Relaxed structures: TaS2

The crystal structure of TaS2 was changed from R-3m to pyrite or trigonal prismatic (2H). The composition was held, and the atoms and the lattice relaxed within each structure's symmetry.

TaS2 (R-3m), relaxed in r2SCAN+D3(BJ) (VASP):
{"group": "R-3m", "cell": {"a": 3.364, "c": 35.914}, "sites": [["S", "6c", 0, 0, 0.2086], ["S", "6c", 0, 0, 0.3735], ["Ta", "6c", 0, 0, 0.0824]]}

TaS2 (R-3m), relaxed in rev-vdW-DF2 (VASP):
{"group": "R-3m", "cell": {"a": 3.35, "c": 35.852}, "sites": [["S", "6c", 0, 0, 0.208], ["S", "6c", 0, 0, 0.3725], ["Ta", "6c", 0, 0, 0.0822]]}

TaS2 (R-3m), relaxed in LDA (SIESTA):
{"group": "R-3m", "cell": {"a": 3.294, "c": 34.626}, "sites": [["S", "6c", 0, 0, 0.2071], ["S", "6c", 0, 0, 0.3708], ["Ta", "6c", 0, 0, 0.0818]]}

TaS2 (P63/mmc), relaxed in r2SCAN+D3(BJ) (VASP):
{"group": "P6_3/mmc", "cell": {"a": 3.321, "c": 12.285}, "sites": [["S", "4f", "1/3", "2/3", 0.6237], ["Ta", "2c", "1/3", "2/3", 0.25]]}

TaS2 (P63/mmc), relaxed in rev-vdW-DF2 (VASP):
{"group": "P6_3/mmc", "cell": {"a": 3.318, "c": 12.263}, "sites": [["S", "4f", "1/3", "2/3", 0.6221], ["Ta", "2c", "1/3", "2/3", 0.25]]}

TaS2 (P63/mmc), relaxed in LDA (SIESTA):
{"group": "P6_3/mmc", "cell": {"a": 3.271, "c": 11.825}, "sites": [["S", "4f", "1/3", "2/3", 0.6186], ["Ta", "2c", "1/3", "2/3", 0.25]]}
